Relaxed structures: Pb4Mg2Se5Te

Biaxial strain was applied to Pb4Mg2Se5Te in the (11-20) plane. Positive strain is tensile. Indices refer to the conventional cell of the ordered crystal (P-3m1). The atoms and the rest of the lattice relaxed, so that the only stress is the imposed one.

Pb4Mg2Se5Te (P-3m1), relaxed in HSE06:
{"group": "P-3m1", "cell": {"a": 4.244, "c": 21.014}, "sites": [["Mg", "2d", "1/3", "2/3", 0.4188], ["Pb", "2c", 0, 0, 0.2615], ["Pb", "2d", "1/3", "2/3", 0.9128], ["Se", "1a", 0, 0, 0], ["Se", "2d", "1/3", "2/3", 0.1743], ["Se", "2d", "1/3", "2/3", 0.6489], ["Te", "1b", 0, 0, 0.5]]}

Pb4Mg2Se5Te (P-3m1), -1.2% biaxial strain in the (11-20) plane, relaxed in HSE06:
{"group": "C2/m", "cell": {"a": 7.262, "b": 4.288, "c": 20.763, "beta": 90.0}, "sites": [["Mg", "4i", 0.1677, 0.5, 0.5812], ["Pb", "4i", 0.0029, 0, 0.7385], ["Pb", "4i", 0.1656, 0.5, 0.0872], ["Se", "2a", 0, 0, 0], ["Se", "4i", 0.1613, 0.5, 0.3512], ["Se", "4i", 0.1695, 0.5, 0.8256], ["Te", "2c", 0, 0, 0.5]]}

Pb4Mg2Se5Te (P-3m1), -1.2% biaxial strain in the (11-20) plane, relaxed in PBEsol:
{"group": "C2/m", "cell": {"a": 7.204, "b": 4.253, "c": 20.566, "beta": 90.0}, "sites": [["Mg", "4i", 0.168, 0.5, 0.5819], ["Pb", "4i", 0.0031, 0, 0.739], ["Pb", "4i", 0.1656, 0.5, 0.087], ["Se", "2a", 0, 0, 0], ["Se", "4i", 0.162, 0.5, 0.3507], ["Se", "4i", 0.1692, 0.5, 0.826], ["Te", "2c", 0, 0, 0.5]]}

Pb4Mg2Se5Te (P-3m1), -1.2% biaxial strain in the (11-20) plane, relaxed in r2SCAN:
{"group": "C2/m", "cell": {"a": 7.268, "b": 4.291, "c": 20.828, "beta": 90.0}, "sites": [["Mg", "4i", 0.1679, 0.5, 0.5814], ["Pb", "4i", 0.0033, 0, 0.7388], ["Pb", "4i", 0.1655, 0.5, 0.0871], ["Se", "2a", 0, 0, 0], ["Se", "4i", 0.1612, 0.5, 0.351], ["Se", "4i", 0.1696, 0.5, 0.8258], ["Te", "2c", 0, 0, 0.5]]}

Pb4Mg2Se5Te (P-3m1), +1.2% biaxial strain in the (11-20) plane, relaxed in HSE06:
{"group": "C2/m", "cell": {"a": 7.439, "b": 4.202, "c": 21.267, "beta": 90.0}, "sites": [["Mg", "4i", 0.1665, 0.5, 0.5812], ["Pb", "4i", 0.0022, 0, 0.2613], ["Pb", "4i", 0.1675, 0.5, 0.0871], ["Se", "2a", 0, 0, 0], ["Se", "4i", 0.1635, 0.5, 0.8258], ["Se", "4i", 0.173, 0.5, 0.3509], ["Te", "2c", 0, 0, 0.5]]}

Pb4Mg2Se5Te (P-3m1), +1.2% biaxial strain in the (11-20) plane, relaxed in PBEsol:
{"group": "C2/m", "cell": {"a": 7.379, "b": 4.168, "c": 21.065, "beta": 90.0}, "sites": [["Mg", "4i", 0.1658, 0.5, 0.5819], ["Pb", "4i", 0.0029, 0, 0.2607], ["Pb", "4i", 0.1677, 0.5, 0.0869], ["Se", "2a", 0, 0, 0], ["Se", "4i", 0.164, 0.5, 0.8262], ["Se", "4i", 0.1717, 0.5, 0.3503], ["Te", "2c", 0, 0, 0.5]]}

Pb4Mg2Se5Te (P-3m1), +1.2% biaxial strain in the (11-20) plane, relaxed in r2SCAN:
{"group": "C2/m", "cell": {"a": 7.444, "b": 4.205, "c": 21.334, "beta": 90.0}, "sites": [["Mg", "4i", 0.1662, 0.5, 0.5813], ["Pb", "4i", 0.0027, 0, 0.2611], ["Pb", "4i", 0.1677, 0.5, 0.087], ["Se", "2a", 0, 0, 0], ["Se", "4i", 0.1635, 0.5, 0.8259], ["Se", "4i", 0.173, 0.5, 0.3508], ["Te", "2c", 0, 0, 0.5]]}

Pb4Mg2Se5Te (P-3m1), +2.4% biaxial strain in the (11-20) plane, relaxed in HSE06:
{"group": "C2/m", "cell": {"a": 7.527, "b": 4.162, "c": 21.519, "beta": 90.0}, "sites": [["Mg", "4i", 0.1688, 0.5, 0.581], ["Pb", "4i", 0.0026, 0, 0.2611], ["Pb", "4i", 0.1677, 0.5, 0.087], ["Se", "2a", 0, 0, 0], ["Se", "4i", 0.1595, 0.5, 0.826], ["Se", "4i", 0.1815, 0.5, 0.3505], ["Te", "2c", 0, 0, 0.5]]}

Pb4Mg2Se5Te (P-3m1), +2.4% biaxial strain in the (11-20) plane, relaxed in PBEsol:
{"group": "C2/m", "cell": {"a": 7.466, "b": 4.129, "c": 21.315, "beta": 90.0}, "sites": [["Mg", "4i", 0.1658, 0.5, 0.5818], ["Pb", "4i", 0.0052, 0, 0.2605], ["Pb", "4i", 0.1686, 0.5, 0.0868], ["Se", "2a", 0, 0, 0], ["Se", "4i", 0.161, 0.5, 0.8263], ["Se", "4i", 0.1777, 0.5, 0.3499], ["Te", "2c", 0, 0, 0.5]]}

Pb4Mg2Se5Te (P-3m1), +2.4% biaxial strain in the (11-20) plane, relaxed in r2SCAN:
{"group": "C2/m", "cell": {"a": 7.533, "b": 4.164, "c": 21.587, "beta": 90.0}, "sites": [["Mg", "4i", 0.1683, 0.5, 0.5811], ["Pb", "4i", 0.0032, 0, 0.2609], ["Pb", "4i", 0.1679, 0.5, 0.087], ["Se", "2a", 0, 0, 0], ["Se", "4i", 0.1595, 0.5, 0.8261], ["Se", "4i", 0.1816, 0.5, 0.3504], ["Te", "2c", 0, 0, 0.5]]}

Pb4Mg2Se5Te (P-3m1), +2.4% biaxial strain in the (11-20) plane, other dimensions held, relaxed in HSE06:
{"group": "C2/m", "cell": {"a": 7.527, "b": 4.244, "c": 21.519, "beta": 90.0}, "sites": [["Mg", "4i", 0.1682, 0.5, 0.5812], ["Pb", "4i", 0.0004, 0, 0.2609], ["Pb", "4i", 0.1669, 0.5, 0.087], ["Se", "2a", 0, 0, 0], ["Se", "4i", 0.1625, 0.5, 0.826], ["Se", "4i", 0.1755, 0.5, 0.3504], ["Te", "2c", 0, 0, 0.5]]}

Pb4Mg2Se5Te (P-3m1), +2.4% biaxial strain in the (11-20) plane, other dimensions held, relaxed in PBEsol:
{"group": "C2/m", "cell": {"a": 7.466, "b": 4.21, "c": 21.315, "beta": 90.0}, "sites": [["Mg", "4i", 0.1662, 0.5, 0.582], ["Pb", "4i", 0.0028, 0, 0.2602], ["Pb", "4i", 0.1677, 0.5, 0.0868], ["Se", "2a", 0, 0, 0], ["Se", "4i", 0.1634, 0.5, 0.8265], ["Se", "4i", 0.173, 0.5, 0.3497], ["Te", "2c", 0, 0, 0.5]]}

Pb4Mg2Se5Te (P-3m1), +2.4% biaxial strain in the (11-20) plane, other dimensions held, relaxed in r2SCAN:
{"group": "C2/m", "cell": {"a": 7.533, "b": 4.247, "c": 21.587, "beta": 90.0}, "sites": [["Mg", "4i", 0.1675, 0.5, 0.5814], ["Pb", "4i", 0.0014, 0, 0.2607], ["Pb", "4i", 0.1672, 0.5, 0.0869], ["Se", "2a", 0, 0, 0], ["Se", "4i", 0.1626, 0.5, 0.8262], ["Se", "4i", 0.1752, 0.5, 0.3503], ["Te", "2c", 0, 0, 0.5]]}
